Relaxed structures: Ba2MgInZn2Ga4

Biaxial strain was applied to Ba2MgInZn2Ga4 in the (001) plane. Positive strain is tensile. Indices refer to the conventional cell of the ordered crystal (C222). On the tetragonal axes of the simpler crystal in which In and Mg aren't told apart, (001) is of the type {110}. The atoms and the rest of the lattice relaxed, so that the only stress is the imposed one.

Ba2MgInZn2Ga4 (C222), relaxed in r2SCAN+rVV10+SOC:
{"group": "C222", "cell": {"a": 6.436, "b": 11.229, "c": 6.45}, "sites": [["Ba", "4k", 0.25, 0.25, 0.752], ["Ga", "8l", 0.2478, 0.3653, 0.2495], ["In", "2a", 0, 0, 0], ["Mg", "2c", 0, 0.5, 0.5], ["Zn", "2b", 0, 0.5, 0], ["Zn", "2d", 0, 0, 0.5]]}

Ba2MgInZn2Ga4 (C222), -0.5% biaxial strain in the (001) plane, relaxed in r2SCAN:
{"group": "C222", "cell": {"a": 6.439, "b": 11.241, "c": 6.505}, "sites": [["Ba", "4k", 0.25, 0.25, 0.7521], ["Ga", "8l", 0.2478, 0.3655, 0.2495], ["In", "2a", 0, 0, 0], ["Mg", "2c", 0, 0.5, 0.5], ["Zn", "2b", 0, 0.5, 0], ["Zn", "2d", 0, 0, 0.5]]}

Ba2MgInZn2Ga4 (C222), -0.5% biaxial strain in the (001) plane, relaxed in PBEsol:
{"group": "C222", "cell": {"a": 6.367, "b": 11.142, "c": 6.432}, "sites": [["Ba", "4k", 0.25, 0.25, 0.752], ["Ga", "8l", 0.2479, 0.3649, 0.2496], ["In", "2a", 0, 0, 0], ["Mg", "2c", 0, 0.5, 0.5], ["Zn", "2b", 0, 0.5, 0], ["Zn", "2d", 0, 0, 0.5]]}

Ba2MgInZn2Ga4 (C222), -0.5% biaxial strain in the (001) plane, relaxed in r2SCAN+rVV10+SOC:
{"group": "C222", "cell": {"a": 6.404, "b": 11.174, "c": 6.47}, "sites": [["Ba", "4k", 0.25, 0.25, 0.7519], ["Ga", "8l", 0.2478, 0.3654, 0.2495], ["In", "2a", 0, 0, 0], ["Mg", "2c", 0, 0.5, 0.5], ["Zn", "2b", 0, 0.5, 0], ["Zn", "2d", 0, 0, 0.5]]}

Ba2MgInZn2Ga4 (C222), -1% biaxial strain in the (001) plane, relaxed in r2SCAN:
{"group": "C222", "cell": {"a": 6.406, "b": 11.185, "c": 6.527}, "sites": [["Ba", "4k", 0.25, 0.25, 0.7521], ["Ga", "8l", 0.2478, 0.3656, 0.2494], ["In", "2a", 0, 0, 0], ["Mg", "2c", 0, 0.5, 0.5], ["Zn", "2b", 0, 0.5, 0], ["Zn", "2d", 0, 0, 0.5]]}

Ba2MgInZn2Ga4 (C222), -1% biaxial strain in the (001) plane, relaxed in PBEsol:
{"group": "C222", "cell": {"a": 6.335, "b": 11.086, "c": 6.454}, "sites": [["Ba", "4k", 0.25, 0.25, 0.752], ["Ga", "8l", 0.248, 0.365, 0.2495], ["In", "2a", 0, 0, 0], ["Mg", "2c", 0, 0.5, 0.5], ["Zn", "2b", 0, 0.5, 0], ["Zn", "2d", 0, 0, 0.5]]}

Ba2MgInZn2Ga4 (C222), -1% biaxial strain in the (001) plane, relaxed in r2SCAN+rVV10+SOC:
{"group": "C222", "cell": {"a": 6.372, "b": 11.118, "c": 6.492}, "sites": [["Ba", "4k", 0.25, 0.25, 0.7519], ["Ga", "8l", 0.2479, 0.3655, 0.2494], ["In", "2a", 0, 0, 0], ["Mg", "2c", 0, 0.5, 0.5], ["Zn", "2b", 0, 0.5, 0], ["Zn", "2d", 0, 0, 0.5]]}

Ba2MgInZn2Ga4 (C222), -1.5% biaxial strain in the (001) plane, relaxed in r2SCAN:
{"group": "C222", "cell": {"a": 6.374, "b": 11.128, "c": 6.55}, "sites": [["Ba", "4k", 0.25, 0.25, 0.752], ["Ga", "8l", 0.2479, 0.3657, 0.2494], ["In", "2a", 0, 0, 0], ["Mg", "2c", 0, 0.5, 0.5], ["Zn", "2b", 0, 0.5, 0], ["Zn", "2d", 0, 0, 0.5]]}

Ba2MgInZn2Ga4 (C222), -1.5% biaxial strain in the (001) plane, relaxed in PBEsol:
{"group": "C222", "cell": {"a": 6.303, "b": 11.03, "c": 6.478}, "sites": [["Ba", "4k", 0.25, 0.25, 0.7519], ["Ga", "8l", 0.248, 0.3652, 0.2495], ["In", "2a", 0, 0, 0], ["Mg", "2c", 0, 0.5, 0.5], ["Zn", "2b", 0, 0.5, 0], ["Zn", "2d", 0, 0, 0.5]]}

Ba2MgInZn2Ga4 (C222), -1.5% biaxial strain in the (001) plane, relaxed in r2SCAN+rVV10+SOC:
{"group": "C222", "cell": {"a": 6.339, "b": 11.062, "c": 6.515}, "sites": [["Ba", "4k", 0.25, 0.25, 0.7519], ["Ga", "8l", 0.248, 0.3657, 0.2494], ["In", "2a", 0, 0, 0], ["Mg", "2c", 0, 0.5, 0.5], ["Zn", "2b", 0, 0.5, 0], ["Zn", "2d", 0, 0, 0.5]]}

Ba2MgInZn2Ga4 (C222), -1.5% biaxial strain in the (001) plane, relaxed in HSE06:
{"group": "C222", "cell": {"a": 6.403, "b": 11.214, "c": 6.575}, "sites": [["Ba", "4k", 0.25, 0.25, 0.7522], ["Ga", "8l", 0.2482, 0.3647, 0.249], ["In", "2a", 0, 0, 0], ["Mg", "2c", 0, 0.5, 0.5], ["Zn", "2b", 0, 0.5, 0], ["Zn", "2d", 0, 0, 0.5]]}

Ba2MgInZn2Ga4 (C222), -1.5% biaxial strain in the (001) plane, other dimensions held, relaxed in r2SCAN:
{"group": "C222", "cell": {"a": 6.374, "b": 11.128, "c": 6.485}, "sites": [["Ba", "4k", 0.25, 0.25, 0.7518], ["Ga", "8l", 0.2477, 0.3655, 0.2496], ["In", "2a", 0, 0, 0], ["Mg", "2c", 0, 0.5, 0.5], ["Zn", "2b", 0, 0.5, 0], ["Zn", "2d", 0, 0, 0.5]]}

Ba2MgInZn2Ga4 (C222), -1.5% biaxial strain in the (001) plane, other dimensions held, relaxed in PBEsol:
{"group": "C222", "cell": {"a": 6.303, "b": 11.03, "c": 6.41}, "sites": [["Ba", "4k", 0.25, 0.25, 0.7518], ["Ga", "8l", 0.2479, 0.3649, 0.2498], ["In", "2a", 0, 0, 0], ["Mg", "2c", 0, 0.5, 0.5], ["Zn", "2b", 0, 0.5, 0], ["Zn", "2d", 0, 0, 0.5]]}

Ba2MgInZn2Ga4 (C222), -1.5% biaxial strain in the (001) plane, other dimensions held, relaxed in r2SCAN+rVV10+SOC:
{"group": "C222", "cell": {"a": 6.339, "b": 11.062, "c": 6.449}, "sites": [["Ba", "4k", 0.25, 0.25, 0.7517], ["Ga", "8l", 0.2478, 0.3654, 0.2496], ["In", "2a", 0, 0, 0], ["Mg", "2c", 0, 0.5, 0.5], ["Zn", "2b", 0, 0.5, 0], ["Zn", "2d", 0, 0, 0.5]]}
